Relaxed structures: RuWO4

In RuWO4, every W atom was replaced by Si or Ge. Each began in the structure of RuWO4, and the atoms and the lattice relaxed within its symmetry.

RuWO4 (Cmmm), relaxed in r2SCAN (VASP):
{"group": "Cmmm", "cell": {"a": 6.765, "b": 6.859, "c": 2.826}, "sites": [["O", "4g", 0.2161, 0.5, 0], ["O", "4j", 0, 0.2054, 0.5], ["Ru", "2c", 0, 0.5, 0.5], ["W", "2a", 0, 0, 0]]}

RuWO4 (Cmmm), relaxed in BEEF-vdW (VASP):
{"group": "Cmmm", "cell": {"a": 6.823, "b": 6.926, "c": 2.862}, "sites": [["O", "4g", 0.2163, 0.5, 0], ["O", "4j", 0, 0.2041, 0.5], ["Ru", "2c", 0, 0.5, 0.5], ["W", "2a", 0, 0, 0]]}

RuSiO4 (Cmmm), unstable to distortion according to a learned potential, relaxed in PBEsol (GPAW):
{"group": "Cmmm", "cell": {"a": 6.267, "b": 6.434, "c": 2.713}, "sites": [["O", "4h", 0.1834, 0, 0.5], ["O", "4i", 0, 0.2797, 0], ["Ru", "2c", 0, 0.5, 0.5], ["Si", "2a", 0, 0, 0]]}

RuSiO4 (Cmmm), unstable to distortion according to a learned potential, relaxed in BEEF-vdW (VASP):
{"group": "Cmmm", "cell": {"a": 6.348, "b": 6.502, "c": 2.74}, "sites": [["O", "4h", 0.1806, 0, 0.5], ["O", "4i", 0, 0.2779, 0], ["Ru", "2c", 0, 0.5, 0.5], ["Si", "2a", 0, 0, 0]]}

RuGeO4 (Cmmm), relaxed in r2SCAN (VASP):
{"group": "Cmmm", "cell": {"a": 6.291, "b": 6.363, "c": 3.006}, "sites": [["Ge", "2a", 0, 0, 0], ["O", "4g", 0.1996, 0.5, 0], ["O", "4j", 0, 0.1882, 0.5], ["Ru", "2c", 0, 0.5, 0.5]]}

RuGeO4 (Cmmm), relaxed in BEEF-vdW (VASP):
{"group": "Cmmm", "cell": {"a": 6.392, "b": 6.454, "c": 3.043}, "sites": [["Ge", "2a", 0, 0, 0], ["O", "4g", 0.198, 0.5, 0], ["O", "4j", 0, 0.1883, 0.5], ["Ru", "2c", 0, 0.5, 0.5]]}

RuGeO4 (Cmmm), held on the lattice of RuWO4, relaxed in r2SCAN (VASP):
{"group": "Cmmm", "cell": {"a": 6.765, "b": 6.86, "c": 2.825}, "sites": [["Ge", "2a", 0, 0, 0], ["O", "4g", 0.2068, 0.5, 0], ["O", "4j", 0, 0.1853, 0.5], ["Ru", "2c", 0, 0.5, 0.5]]}

RuGeO4 (Cmmm), held on the lattice of RuWO4, relaxed in PBEsol (GPAW):
{"group": "Cmmm", "cell": {"a": 6.754, "b": 6.829, "c": 2.781}, "sites": [["Ge", "2a", 0, 0, 0], ["O", "4g", 0.2064, 0.5, 0], ["O", "4j", 0, 0.189, 0.5], ["Ru", "2c", 0, 0.5, 0.5]]}

RuGeO4 (Cmmm), held on the lattice of RuWO4, relaxed in BEEF-vdW (VASP):
{"group": "Cmmm", "cell": {"a": 6.822, "b": 6.926, "c": 2.862}, "sites": [["Ge", "2a", 0, 0, 0], ["O", "4g", 0.2047, 0.5, 0], ["O", "4j", 0, 0.1851, 0.5], ["Ru", "2c", 0, 0.5, 0.5]]}
